Relaxed structures: ScPdIn2

Films of ScPdIn2 with (001) faces were cut to different thicknesses. Each has the bulk's composition, and bare surfaces. Indices refer to the conventional cell of the ordered crystal (Cmcm). The in-plane lattice was held at the bulk's, and all atoms relaxed.

ScPdIn2 (Cmcm), relaxed in PBEsol:
{"group": "Cmcm", "cell": {"a": 4.34, "b": 10.205, "c": 7.253}, "sites": [["In", "8f", 0, 0.3643, 0.545], ["Pd", "4c", 0, 0.2055, 0.25], ["Sc", "4c", 0, 0.0739, 0.75]]}

The (001) surface of ScPdIn2 (Cmcm), 3.6 Å film, relaxed in r2SCAN:
4
Lattice="4.3751 0 0 -2.1875 5.1396 0 0 0 15.9731" pbc="T T F"
In 0 3.851 6.548
Sc 0 0.705 7.987
Pd 2.188 2.871 7.987
In 0 3.851 9.425

The (001) surface of ScPdIn2 (Cmcm), 3.6 Å film, relaxed in PBEsol:
4
Lattice="4.34 0 0 -2.17 5.1022 0 0 0 15.9731" pbc="T T F"
In 0 3.837 6.554
Sc 0 0.738 7.987
Pd 2.17 2.783 7.987
In 0 3.837 9.42

The (001) surface of ScPdIn2 (Cmcm), 7.3 Å film, relaxed in r2SCAN:
8
Lattice="4.3751 0 0 -2.1875 5.1396 0 0 0 19.5995" pbc="T T F"
In 0 4.302 6.655
Sc 0 0.951 7.896
Pd 2.188 3.143 7.895
In 0 3.708 9.581
In 2.188 1.432 10.019
Pd 0 1.996 11.704
Sc 2.188 4.188 11.703
In 2.188 0.838 12.945

The (001) surface of ScPdIn2 (Cmcm), 7.3 Å film, relaxed in PBEsol:
8
Lattice="4.34 0 0 -2.17 5.1022 0 0 0 19.5995" pbc="T T F"
In 0 4.263 6.659
Sc 0 0.927 7.943
Pd 2.17 3.077 7.895
In 0 3.686 9.561
In 2.17 1.416 10.038
Pd 0 2.025 11.705
Sc 2.17 4.175 11.657
In 2.17 0.839 12.94

The (001) surface of ScPdIn2 (Cmcm), 10.9 Å film, relaxed in r2SCAN:
12
Lattice="4.3751 0 0 -2.1875 5.1396 0 0 0 23.2258" pbc="T T F"
In 0 4.195 6.617
Pd 2.188 2.945 7.847
Sc 0 0.796 7.998
In 0 3.583 9.486
In 2.188 1.283 10.08
Pd 0 1.946 11.613
Sc 2.188 4.285 11.613
In 2.188 1.283 13.146
In 0 3.583 13.739
Sc 0 0.796 15.228
Pd 2.188 2.945 15.379
In 0 4.195 16.609

The (001) surface of ScPdIn2 (Cmcm), 10.9 Å film, relaxed in PBEsol:
12
Lattice="4.34 0 0 -2.17 5.1022 0 0 0 23.2258" pbc="T T F"
In 0 4.175 6.644
Pd 2.17 2.908 7.867
Sc 0 0.793 8.033
In 0 3.565 9.499
In 2.17 1.271 10.092
Pd 0 1.933 11.613
Sc 2.17 4.245 11.613
In 2.17 1.271 13.134
In 0 3.565 13.727
Sc 0 0.793 15.192
Pd 2.17 2.908 15.359
In 0 4.175 16.582

The (001) surface of ScPdIn2 (Cmcm), 14.5 Å film, relaxed in r2SCAN:
16
Lattice="4.3751 0 0 -2.1875 5.1396 0 0 0 26.8521" pbc="T T F"
In 0 4.405 6.612
Pd 2.188 3.139 7.826
Sc 0 0.983 7.972
In 0 3.761 9.483
In 2.188 1.461 10.055
Pd 0 2.111 11.589
Sc 2.188 4.42 11.681
In 2.188 1.407 13.084
In 0 3.733 13.769
Sc 0 0.719 15.171
Pd 2.188 3.028 15.263
In 0 3.679 16.798
In 2.188 1.379 17.369
Sc 2.188 4.157 18.88
Pd 0 2 19.026
In 2.188 0.734 20.24

The (001) surface of ScPdIn2 (Cmcm), 14.5 Å film, relaxed in PBEsol:
16
Lattice="4.34 0 0 -2.17 5.1022 0 0 0 26.8521" pbc="T T F"
In 0 4.369 6.655
Pd 2.17 3.093 7.861
Sc 0 0.97 8.023
In 0 3.736 9.51
In 2.17 1.442 10.082
Pd 0 2.092 11.604
Sc 2.17 4.377 11.686
In 2.17 1.39 13.091
In 0 3.713 13.761
Sc 0 0.726 15.167
Pd 2.17 3.011 15.248
In 0 3.66 16.77
In 2.17 1.366 17.342
Sc 2.17 4.132 18.829
Pd 0 2.01 18.991
In 2.17 0.733 20.197
